Computed properties of KScRu2O6 (I-42m)

The starting structure is that of SrRuO3 (I4/mcm), with Sr replaced by equal parts of K and Sc in one ordered arrangement.

Method
The geometry is from PBEsol (Quantum ESPRESSO, 45 Ry cutoff) under symmetry constraints. Values from the machine-learned potential SevenNet-l3i5 and r2SCAN (VASP) follow a separate relaxation.

Computing times, on virtual CPUs of a shared server
Method | k-points | One run
PBEsol (Quantum ESPRESSO) | 8×8×8 | 2 min on 6 CPUs
r2SCAN (VASP) | 8×8×8 | not given
SevenNet-l3i5 | n/a | under 1 s on 1 CPU
One run is the wall time to compute the 10-atom cell from scratch, at fixed geometry with those k-points, plus any analysis of its bands, orbitals and charges, which differs between methods.

A machine-learned potential finds that this structure, once disturbed, distorts and gains at least 38 meV per atom. The density of states is a broadened average over interpolated bands, and can be 20% or more from the value at the Fermi level itself.

Structure
Tetragonal, I-42m (No. 121), with a = 5.473 Å, c = 7.463 Å
O 8i (0.177, 0.177, 0.210), 4c (0, 1/2, 0)
K 2b (0, 0, 1/2)
Sc 2a (0, 0, 0)
Ru 4d (0, 1/2, 1/4)

Properties
Property | PBEsol | SevenNet-l3i5 | r2SCAN
Formation energy (eV/atom) | −1.646 | −1.532 | n/a
Volume per atom (Å³) | 11.18 | 11.71 | 11.41
Density of states at E_F (states/eV per atom) | 0.62 | n/a | 0.55

It has no band gap in PBEsol, and the states at the Fermi level are mainly Ru d and O p.

Stability
At 0 K, SevenNet-l3i5 finds it unstable, with imaginary vibration at the zone centre (down to 199i cm⁻¹).